Relaxed structures: BeZnS2

Films of BeZnS2 with (010) faces were cut to different thicknesses. Each has the bulk's composition, and bare surfaces. Indices refer to the conventional cell of the ordered crystal (Pmc21). On the hexagonal axes of the simpler crystal in which Be and Zn aren't told apart, (010) is of the type {10-10}. The in-plane lattice was held at the bulk's, and all atoms relaxed.

BeZnS2 (Pmc21), relaxed in HSE06:
{"group": "Pmc2_1", "cell": {"a": 3.604, "b": 6.318, "c": 5.962}, "sites": [["Be", "2b", 0.5, 0.3406, 0.5037], ["S", "2a", 0, 0.1844, 0.6086], ["S", "2b", 0.5, 0.3564, 0.1485], ["Zn", "2a", 0, 0.172, 0.0004]]}

The (010) surface of BeZnS2 (Pmc21), 6.3 Å film, relaxed in HSE06:
8
Lattice="5.9624 0 0 0 3.6039 0 0 0 17.1083" pbc="T T F"
S 3.627 0 6.401
Zn 5.761 0 6.974
Be 3.12 1.802 7.399
S 0.974 1.802 7.683
S 3.955 1.802 9.425
Be 0.139 1.802 9.709
Zn 2.78 0 10.134
S 0.646 0 10.707

The (010) surface of BeZnS2 (Pmc21), 6.3 Å film, relaxed in PBEsol:
8
Lattice="5.9201 0 0 0 3.5765 0 0 0 17.1083" pbc="T T F"
S 3.603 0 6.402
Zn 5.708 0 7.009
Be 3.107 1.788 7.412
S 0.968 1.788 7.683
S 3.928 1.788 9.425
Be 0.147 1.788 9.697
Zn 2.748 0 10.099
S 0.643 0 10.706

The (010) surface of BeZnS2 (Pmc21), 6.3 Å film, relaxed in r2SCAN:
8
Lattice="5.9567 0 0 0 3.6004 0 0 0 17.1083" pbc="T T F"
S 3.635 0 6.4
Zn 5.754 0 6.982
Be 3.116 1.8 7.395
S 0.965 1.8 7.67
S 3.943 1.8 9.438
Be 0.137 1.8 9.714
Zn 2.776 0 10.126
S 0.656 0 10.708

The (010) surface of BeZnS2 (Pmc21), 12.5 Å film, relaxed in HSE06:
16
Lattice="5.9624 0 0 0 3.6039 0 0 0 23.363" pbc="T T F"
S 3.567 0 6.383
Zn 5.703 0 6.915
Be 3.081 1.802 7.404
S 0.926 1.802 7.624
S 3.914 1.802 9.396
Be 0.066 1.802 9.568
S 0.7 0 10.538
Zn 3.045 0 10.562
Zn 0.063 0 12.801
S 3.681 0 12.825
Be 3.047 1.802 13.795
S 0.932 1.802 13.967
S 3.907 1.802 15.739
Be 0.1 1.802 15.959
Zn 2.722 0 16.448
S 0.586 0 16.98

The (010) surface of BeZnS2 (Pmc21), 12.5 Å film, relaxed in PBEsol:
16
Lattice="5.9201 0 0 0 3.5765 0 0 0 23.363" pbc="T T F"
S 3.541 0 6.415
Zn 5.648 0 6.986
Be 3.064 1.788 7.444
S 0.921 1.788 7.654
S 3.881 1.788 9.427
Be 0.069 1.788 9.594
S 0.706 0 10.557
Zn 3.022 0 10.576
Zn 0.062 0 12.787
S 3.666 0 12.806
Be 3.029 1.788 13.769
S 0.921 1.788 13.936
S 3.881 1.788 15.709
Be 0.104 1.788 15.919
Zn 2.688 0 16.377
S 0.581 0 16.948

The (010) surface of BeZnS2 (Pmc21), 12.5 Å film, relaxed in r2SCAN:
16
Lattice="5.9567 0 0 0 3.6004 0 0 0 23.363" pbc="T T F"
S 3.574 0 6.392
Zn 5.696 0 6.935
Be 3.079 1.8 7.412
S 0.918 1.8 7.622
S 3.901 1.8 9.417
Be 0.064 1.8 9.58
S 0.71 0 10.549
Zn 3.04 0 10.569
Zn 0.062 0 12.794
S 3.688 0 12.814
Be 3.043 1.8 13.783
S 0.923 1.8 13.946
S 3.896 1.8 15.741
Be 0.1 1.8 15.951
Zn 2.717 0 16.428
S 0.596 0 16.971

The (010) surface of BeZnS2 (Pmc21), 18.8 Å film, relaxed in HSE06:
24
Lattice="5.9624 0 0 0 3.6039 0 0 0 29.6177" pbc="T T F"
S 3.549 0 6.354
Zn 5.686 0 6.88
Be 3.064 1.802 7.376
S 0.908 1.802 7.588
S 3.896 1.802 9.368
Be 0.048 1.802 9.532
S 0.686 0 10.499
Zn 3.032 0 10.541
Zn 0.033 0 12.75
S 3.661 0 12.805
Be 3.039 1.802 13.794
S 0.921 1.802 13.909
S 3.902 1.802 15.709
Be 0.057 1.802 15.824
S 0.68 0 16.813
Zn 3.014 0 16.867
Zn 0.051 0 19.077
S 3.667 0 19.119
Be 3.029 1.802 20.086
S 0.915 1.802 20.249
S 3.89 1.802 22.029
Be 0.083 1.802 22.242
Zn 2.705 0 22.737
S 0.567 0 23.264

The (010) surface of BeZnS2 (Pmc21), 18.8 Å film, relaxed in PBEsol:
24
Lattice="5.9201 0 0 0 3.5765 0 0 0 29.6177" pbc="T T F"
S 3.522 0 6.417
Zn 5.63 0 6.983
Be 3.046 1.788 7.447
S 0.902 1.788 7.65
S 3.863 1.788 9.431
Be 0.051 1.788 9.589
S 0.691 0 10.549
Zn 3.009 0 10.586
Zn 0.031 0 12.769
S 3.644 0 12.818
Be 3.019 1.788 13.797
S 0.911 1.788 13.908
S 3.871 1.788 15.709
Be 0.059 1.788 15.82
S 0.684 0 16.8
Zn 2.991 0 16.849
Zn 0.049 0 19.031
S 3.651 0 19.069
Be 3.011 1.788 20.029
S 0.903 1.788 20.187
S 3.862 1.788 21.968
Be 0.086 1.788 22.171
Zn 2.67 0 22.635
S 0.562 0 23.2

The (010) surface of BeZnS2 (Pmc21), 18.8 Å film, relaxed in r2SCAN:
24
Lattice="5.9567 0 0 0 3.6004 0 0 0 29.6177" pbc="T T F"
S 3.556 0 6.373
Zn 5.678 0 6.911
Be 3.061 1.8 7.394
S 0.9 1.8 7.598
S 3.884 1.8 9.399
Be 0.046 1.8 9.554
S 0.695 0 10.52
Zn 3.028 0 10.558
Zn 0.031 0 12.754
S 3.667 0 12.804
Be 3.035 1.8 13.794
S 0.912 1.8 13.899
S 3.891 1.8 15.719
Be 0.057 1.8 15.824
S 0.689 0 16.814
Zn 3.01 0 16.864
Zn 0.05 0 19.06
S 3.673 0 19.098
Be 3.025 1.8 20.064
S 0.905 1.8 20.219
S 3.878 1.8 22.02
Be 0.083 1.8 22.224
Zn 2.7 0 22.707
S 0.578 0 23.245
